Relaxed structures: VTa2NbO8

Biaxial strain was applied to VTa2NbO8 in the (001) plane. Positive strain is tensile. Indices refer to the conventional cell of the ordered crystal (Cmm2). On the tetragonal axes of the simpler crystal in which V and Nb aren't told apart, (001) is of the type {001}. The atoms and the rest of the lattice relaxed, so that the only stress is the imposed one.

VTa2NbO8 (Cmm2), -1% biaxial strain in the (001) plane, spin-polarized, relaxed in PBEsol (GPAW):
{"group": "Cmm2", "cell": {"a": 6.664, "b": 6.728, "c": 6.025}, "sites": [["Nb", "2b", 0, 0.5, 0.2631], ["O", "4d", 0.2015, 0, 0.7563], ["O", "4d", 0.2019, 0, 0.2428], ["O", "4e", 0, 0.2933, 0.5026], ["O", "4e", 0, 0.2974, 0.996], ["Ta", "2a", 0, 0, 0.0026], ["Ta", "2b", 0, 0.5, 0.7397], ["V", "2a", 0, 0, 0.4993]]}

VTa2NbO8 (Cmm2), +1% biaxial strain in the (001) plane, spin-polarized, relaxed in PBEsol (GPAW):
{"group": "Cmm2", "cell": {"a": 6.798, "b": 6.864, "c": 5.9}, "sites": [["Nb", "2b", 0, 0.5, 0.2607], ["O", "4d", 0.2035, 0, 0.2438], ["O", "4d", 0.2039, 0, 0.7562], ["O", "4e", 0, 0.2927, 0.5016], ["O", "4e", 0, 0.2939, 0.9963], ["Ta", "2a", 0, 0, 0.0023], ["Ta", "2b", 0, 0.5, 0.7413], ["V", "2a", 0, 0, 0.5]]}

VTa2NbO8 (Cmm2), +2% biaxial strain in the (001) plane, spin-polarized, relaxed in PBEsol (GPAW):
{"group": "Cmm2", "cell": {"a": 6.866, "b": 6.932, "c": 5.845}, "sites": [["Nb", "2b", 0, 0.5, 0.7405], ["O", "4d", 0.2041, 0, 0.756], ["O", "4d", 0.2048, 0, 0.2439], ["O", "4e", 0, 0.2925, 0.0034], ["O", "4e", 0, 0.2928, 0.4986], ["Ta", "2a", 0, 0, 0.998], ["Ta", "2b", 0, 0.5, 0.2576], ["V", "2a", 0, 0, 0.4999]]}

VTa2NbO8 (Cmm2), +2% biaxial strain in the (001) plane, other dimensions held, spin-polarized, relaxed in PBEsol (GPAW):
{"group": "Cmm2", "cell": {"a": 6.866, "b": 6.932, "c": 5.96}, "sites": [["Nb", "2b", 0, 0.5, 0.7398], ["O", "4d", 0.2031, 0, 0.7585], ["O", "4d", 0.2039, 0, 0.2419], ["O", "4e", 0, 0.2947, 0.004], ["O", "4e", 0, 0.296, 0.498], ["Ta", "2a", 0, 0, 0.9979], ["Ta", "2b", 0, 0.5, 0.2574], ["V", "2a", 0, 0, 0.5]]}
